Relaxed structures: YCu4Ga8

In YCu4Ga8, one Cu atom in 8 was replaced by Co, Pd or Au. All runs used one cell of 26 atoms, in which the atoms and the lattice relaxed.

YCu4Ga8 (C2/m), relaxed in r2SCAN+rVV10:
{"group": "C2/m", "cell": {"a": 10.134, "b": 8.659, "c": 5.185, "beta": 120.68}, "sites": [["Cu", "4e", 0.25, 0.25, 0], ["Cu", "4f", 0.25, 0.25, 0.5], ["Ga", "4g", 0, 0.3474, 0], ["Ga", "4h", 0, 0.2187, 0.5], ["Ga", "4i", 0.154, 0.5, 0.6544], ["Ga", "4i", 0.2172, 0, 0.7166], ["Y", "2a", 0, 0, 0]]}

YCu4Ga8 (C2/m), relaxed in HSE03:
{"group": "C2/m", "cell": {"a": 10.287, "b": 8.777, "c": 5.268, "beta": 120.74}, "sites": [["Cu", "4e", 0.25, 0.25, 0], ["Cu", "4f", 0.25, 0.25, 0.5], ["Ga", "4g", 0, 0.3476, 0], ["Ga", "4h", 0, 0.2183, 0.5], ["Ga", "4i", 0.1538, 0.5, 0.6543], ["Ga", "4i", 0.2168, 0, 0.716], ["Y", "2a", 0, 0, 0]]}

Co substituting for Cu in YCu4Ga8 (C2/m), 1 in 8, relaxed in r2SCAN:
26
Lattice="-4.3326 -4.3611 -2.6186 4.3052 -4.3475 -2.5952 -4.305 -4.3417 7.7761" pbc="T T T"
Ga -1.929 -8.68 -2.623
Ga 0.01 -6.771 -2.629
Ga -1.352 -4.301 -2.547
Cu -2.166 -6.527 -1.331
Cu 2.151 -6.506 -1.27
Co -2.166 -2.181 -1.309
Cu 2.153 -2.174 -1.298
Ga -3.021 -8.701 -0.018
Ga -4.314 -6.209 -0.027
Ga -0.016 -5.678 0.006
Ga -2.445 -4.305 -0.028
Ga -0.069 -2.989 -0.048
Y 0 0 0
Cu -2.166 -6.525 1.281
Ga -4.264 -10.061 2.61
Ga -1.887 -8.745 2.591
Ga -4.317 -7.372 2.557
Ga -0.018 -6.841 2.59
Y -4.319 -4.351 2.579
Ga -1.311 -4.349 2.58
Cu -6.484 -6.545 3.833
Cu -2.166 -6.523 3.893
Cu -2.152 -2.171 3.888
Ga -2.98 -8.749 5.109
Ga -4.342 -6.279 5.191
Ga -2.404 -4.37 5.185

Co substituting for Cu in YCu4Ga8 (C2/m), 1 in 8, relaxed in PBEsol:
26
Lattice="-4.3209 -4.3458 -2.5987 4.2961 -4.334 -2.5765 -4.2947 -4.3302 7.7255" pbc="T T T"
Ga -1.906 -8.652 -2.602
Ga 0.01 -6.76 -2.609
Ga -1.351 -4.288 -2.535
Cu -2.16 -6.506 -1.319
Cu 2.147 -6.487 -1.262
Co -2.16 -2.173 -1.299
Cu 2.148 -2.167 -1.288
Ga -3.009 -8.673 -0.015
Ga -4.303 -6.18 -0.024
Ga -0.015 -5.662 0.005
Ga -2.45 -4.293 -0.029
Ga -0.065 -2.979 -0.042
Y 0 0 0
Cu -2.16 -6.505 1.275
Ga -4.305 -7.348 2.545
Ga -4.255 -10.031 2.592
Ga -1.87 -8.717 2.579
Ga -0.016 -6.83 2.574
Y -4.308 -4.338 2.563
Ga -1.31 -4.337 2.565
Cu -6.467 -6.523 3.812
Cu -2.159 -6.504 3.869
Cu -2.147 -2.165 3.863
Ga -2.969 -8.722 5.085
Ga -4.33 -6.25 5.159
Ga -2.414 -4.358 5.153

Pd substituting for Cu in YCu4Ga8 (C2/m), 1 in 8, relaxed in r2SCAN:
26
Lattice="-4.3472 -4.3775 -2.6147 4.3528 -4.3789 -2.6218 -4.3556 -4.3838 7.869" pbc="T T T"
Ga -1.899 -8.751 -2.62
Ga -0.018 -6.849 -2.587
Ga -1.325 -4.39 -2.625
Ga 1.331 -4.366 -2.612
Cu -2.191 -6.571 -1.302
Pd -2.174 -2.189 -1.307
Cu 2.176 -2.189 -1.311
Cu 2.148 -6.595 -1.228
Ga -3.025 -8.753 0
Ga -4.35 -6.269 0.01
Ga -0.013 -5.721 0.009
Ga -2.453 -4.392 0.035
Ga 0.004 -3.036 0.019
Y 0 0 0
Cu -2.175 -6.57 1.316
Ga -4.354 -10.104 2.614
Ga -1.897 -8.748 2.598
Ga -4.337 -7.419 2.623
Ga 0 -6.871 2.623
Y -4.351 -4.381 2.627
Ga -1.325 -4.387 2.633
Cu -2.159 -6.569 3.935
Cu -6.498 -6.546 3.861
Cu -2.178 -2.192 3.934
Ga -4.332 -6.291 5.22
Ga -2.451 -4.389 5.252

Pd substituting for Cu in YCu4Ga8 (C2/m), 1 in 8, relaxed in PBEsol:
26
Lattice="-4.3406 -4.3624 -2.5956 4.3403 -4.3597 -2.5995 -4.3452 -4.3743 7.8148" pbc="T T T"
Ga -1.884 -8.721 -2.599
Ga -0.022 -6.834 -2.565
Ga -1.328 -4.372 -2.603
Ga 1.328 -4.35 -2.592
Cu -2.191 -6.55 -1.291
Pd -2.17 -2.181 -1.298
Cu 2.17 -2.18 -1.3
Cu 2.139 -6.571 -1.217
Ga -3.018 -8.723 0.003
Ga -4.344 -6.242 0.012
Ga -0.016 -5.7 0.012
Ga -2.468 -4.379 0.033
Ga 0.001 -3.025 0.017
Y 0 0 0
Cu -2.173 -6.548 1.31
Ga -4.347 -10.071 2.603
Ga -1.878 -8.718 2.586
Ga -4.33 -7.397 2.607
Ga -0.002 -6.855 2.608
Y -4.343 -4.368 2.61
Ga -1.327 -4.373 2.617
Cu -6.485 -6.526 3.836
Cu -2.154 -6.547 3.911
Cu -2.173 -2.187 3.907
Ga -4.323 -6.262 5.185
Ga -2.462 -4.375 5.219

Au substituting for Cu in YCu4Ga8 (C2/m), 1 in 8, relaxed in r2SCAN:
26
Lattice="-4.3626 -4.388 -2.6016 4.3821 -4.3862 -2.6378 -4.4051 -4.4293 7.9473" pbc="T T T"
Ga -1.886 -8.799 -2.6
Ga 1.323 -4.327 -2.563
Ga -0.044 -6.916 -2.546
Cu -2.219 -6.583 -1.273
Au -2.181 -2.194 -1.301
Cu 2.191 -2.193 -1.319
Cu 2.134 -6.636 -1.208
Ga -3.038 -8.789 0.029
Ga -0.02 -5.745 0.024
Y 0 0 0
Ga -4.387 -6.322 0.051
Ga -2.477 -4.447 0.089
Ga 0.044 -3.068 0.066
Cu -2.193 -6.602 1.354
Ga -4.43 -10.135 2.642
Ga -1.909 -8.757 2.619
Ga -4.365 -7.459 2.684
Ga 0.001 -6.881 2.657
Y -4.384 -4.409 2.673
Ga -1.348 -4.415 2.679
Cu -6.52 -6.568 3.915
Cu -2.167 -6.621 3.98
Cu -2.203 -2.215 3.974
Ga -5.709 -8.876 5.27
Ga -4.342 -6.288 5.254
Ga -2.5 -4.404 5.308

Au substituting for Cu in YCu4Ga8 (C2/m), 1 in 8, relaxed in PBEsol:
26
Lattice="-4.3567 -4.3744 -2.5814 4.3738 -4.3723 -2.614 -4.3951 -4.4183 7.8834" pbc="T T T"
Ga -1.875 -8.776 -2.581
Ga 1.323 -4.314 -2.553
Ga -0.045 -6.906 -2.525
Cu -2.217 -6.569 -1.262
Au -2.178 -2.187 -1.291
Cu 2.187 -2.186 -1.307
Cu 2.132 -6.616 -1.2
Ga -3.03 -8.763 0.03
Ga -4.382 -6.297 0.049
Ga -0.022 -5.73 0.026
Y 0 0 0
Ga -2.493 -4.436 0.087
Ga 0.043 -3.06 0.055
Cu -2.189 -6.583 1.344
Ga -4.421 -10.105 2.633
Ga -1.885 -8.729 2.601
Ga 0.004 -6.868 2.639
Ga -4.356 -7.435 2.662
Y -4.376 -4.396 2.651
Ga -1.348 -4.402 2.658
Cu -6.51 -6.549 3.888
Cu -2.198 -2.209 3.942
Cu -2.161 -6.596 3.95
Ga -5.701 -8.851 5.241
Ga -4.332 -6.259 5.213
Ga -2.503 -4.389 5.269

Au substituting for Cu in YCu4Ga8 (C2/m), 1 in 8, relaxed in r2SCAN+rVV10:
26
Lattice="-4.3502 -4.3718 -2.5884 4.3687 -4.3705 -2.622 -4.3898 -4.4079 7.8938" pbc="T T T"
Ga -1.879 -8.766 -2.588
Ga -0.044 -6.889 -2.534
Ga 1.318 -4.312 -2.55
Cu -2.211 -6.558 -1.269
Au -2.175 -2.186 -1.294
Cu 2.184 -2.185 -1.311
Cu 2.13 -6.608 -1.205
Ga -3.029 -8.755 0.024
Ga -4.373 -6.296 0.045
Ga -0.02 -5.722 0.022
Y 0 0 0
Ga -2.471 -4.43 0.085
Ga 0.045 -3.057 0.063
Cu -2.186 -6.575 1.342
Ga -4.416 -10.093 2.62
Ga -1.901 -8.72 2.598
Ga 0.002 -6.854 2.638
Ga -4.351 -7.428 2.661
Y -4.37 -4.39 2.653
Ga -1.343 -4.395 2.659
Cu -6.501 -6.542 3.888
Cu -2.195 -2.204 3.947
Cu -2.16 -6.592 3.952
Ga -5.69 -8.839 5.233
Ga -4.328 -6.261 5.217
Ga -2.492 -4.385 5.271

Au substituting for Cu in YCu4Ga8 (C2/m), 1 in 8, relaxed in HSE03:
26
Lattice="-4.4111 -4.4377 -2.6292 4.422 -4.434 -2.6542 -4.4403 -4.4743 7.9997" pbc="T T T"
Ga -1.906 -8.896 -2.628
Ga -0.045 -6.994 -2.575
Ga 1.333 -4.381 -2.601
Cu -2.248 -6.656 -1.292
Au -2.206 -2.219 -1.315
Cu 2.211 -2.217 -1.327
Cu 2.16 -6.702 -1.227
Ga -3.073 -8.886 0.024
Ga -4.432 -6.388 0.042
Ga -0.022 -5.804 0.019
Ga 0.037 -3.102 0.049
Y 0 0 0
Ga -2.511 -4.493 0.08
Cu -2.215 -6.673 1.358
Ga -1.918 -8.854 2.636
Ga -4.466 -10.244 2.667
Ga -4.407 -7.542 2.697
Ga 0.003 -6.958 2.674
Y -4.426 -4.456 2.685
Ga -1.356 -4.46 2.693
Cu -6.589 -6.644 3.943
Cu -2.181 -6.69 4.009
Cu -2.22 -2.237 4
Ga -5.762 -8.965 5.317
Ga -4.385 -6.352 5.291
Ga -2.523 -4.45 5.345
